Relaxed structures: NaMoTl2F6

In NaMoTl2F6, one Tl atom in 8 was replaced by Zn, Ge or Sn. All runs used one cell of 40 atoms, in which the atoms and the lattice relaxed.

NaMoTl2F6 (Fm-3m), spin-polarized, relaxed in PBEsol:
{"group": "Fm-3m", "cell": {"a": 8.584}, "sites": [["F", "24e", 0, 0, 0.2619], ["Mo", "4b", 0, 0, 0.5], ["Na", "4a", 0, 0, 0], ["Tl", "8c", 0.25, 0.25, 0.25]]}

Zn substituting for Tl in NaMoTl2F6 (Fm-3m), 1 in 8, spin-polarized, relaxed in PBEsol:
{"group": "P-43m", "cell": {"a": 8.602}, "sites": [["F", "12i", 0.0109, 0.2487, 0.7513], ["F", "12i", 0.2366, 0.2366, 0.519], ["Mo", "4e", 0.2464, 0.2464, 0.7536], ["Na", "4e", 0.2564, 0.2564, 0.2564], ["Tl", "1a", 0, 0, 0], ["Tl", "3c", 0, 0.5, 0.5], ["Tl", "3d", 0, 0, 0.5], ["Zn", "1b", 0.5, 0.5, 0.5]]}

Ge substituting for Tl in NaMoTl2F6 (Fm-3m), 1 in 8, spin-polarized, relaxed in PBEsol (doubtful: the cells may differ in a second way, such as a distortion that only some of them made, so their differences needn't come from the stated change):
40
Lattice="8.6178 -0.0041 -0.0116 0.0041 -8.6162 0.011 0.0116 0.011 -8.6172" pbc="T T T"
Mo 4.29 -8.572 -8.576
F 4.394 -6.546 -8.605
Mo 0.038 -4.325 -8.579
F 2.066 -4.327 -8.583
Na 4.319 -4.291 -8.582
F 6.609 -4.32 -8.574
F 4.193 -2 -8.559
F 0.31 -6.43 -8.252
F 2.19 -8.254 -8.245
Ge 1.681 -6.892 -6.838
F 0.04 -4.259 -6.55
F 4.396 -8.568 -6.55
F 0.298 -8.305 -6.438
Tl 6.267 -6.374 -6.379
Tl 2.232 -2.349 -6.388
Tl 6.426 -2.183 -6.413
F 4.386 -4.227 -6.318
F 2.06 -8.565 -4.381
F 0.059 -6.554 -4.366
Mo 0.031 -8.583 -4.324
Na 4.313 -8.582 -4.294
F 6.604 -8.581 -4.286
Na 0.03 -4.302 -4.296
Mo 4.339 -4.273 -4.273
F 6.387 -4.298 -4.304
F 4.314 -2.227 -4.314
F 0.024 -2.013 -4.304
F 4.384 -6.318 -4.213
F 2.295 -4.23 -4.223
Tl 2.223 -6.389 -2.34
F 8.561 -0.069 -2.336
Tl 6.409 -6.412 -2.175
F 4.31 -4.3 -2.227
Tl 2.194 -2.205 -2.189
Tl 6.452 -2.178 -2.198
F 4.181 -8.586 -2.004
F 0.032 -4.395 -2.008
F 8.543 -2.333 -0.134
F 6.276 -0.132 -0.146
Na 8.481 -0.132 -0.141

Sn substituting for Tl in NaMoTl2F6 (Fm-3m), 1 in 8, spin-polarized, relaxed in PBEsol (doubtful: the cells may differ in a second way, such as a distortion that only some of them made, so their differences needn't come from the stated change):
40
Lattice="8.6476 -0.0123 0.0419 0.0123 -8.5753 0.003 -0.0419 0.003 -8.5964" pbc="T T T"
Mo -0.016 -4.309 -8.555
F 6.358 -8.544 -8.532
F 4.291 -2.054 -8.467
F 2.032 -4.477 -8.349
F 0.127 -6.33 -8.222
F 4.361 -8.527 -6.552
F 0.242 -4.365 -6.478
Tl 2.19 -1.923 -6.464
Tl 6.345 -6.505 -6.434
Sn 1.904 -5.975 -6.352
Tl 6.438 -2.062 -6.435
F 4.09 -4.591 -6.332
F 8.605 -0.222 -6.316
F 0.181 -6.492 -4.707
F 2.193 -4.529 -4.507
F 4.225 -2.282 -4.476
Mo 0.009 -8.536 -4.328
F 6.608 -8.513 -4.348
Mo 4.266 -4.318 -4.299
F 2.038 -0.017 -4.256
Na 4.308 -0.014 -4.301
F 6.294 -4.217 -4.217
Na 8.537 -4.233 -4.155
F 4.318 -6.347 -4.13
F 8.573 -1.99 -4.019
F 0.025 -8.304 -2.291
F 4.343 -4.13 -2.268
Tl 2.169 -2.082 -2.156
Tl 2.228 -6.521 -2.101
Tl 6.419 -6.458 -2.122
Tl 6.456 -2.157 -2.083
F 4.294 -0.092 -2.048
F 8.574 -4.425 -1.935
F 4.363 -6.548 -0.131
F 8.623 -2.3 -0.138
F 2.289 -0.063 -0.083
Na 4.36 -4.296 -0.002
F 6.639 -4.263 -0.001
Na 0.013 -0.004 -0.024
Mo 4.336 -0.013 -0.002
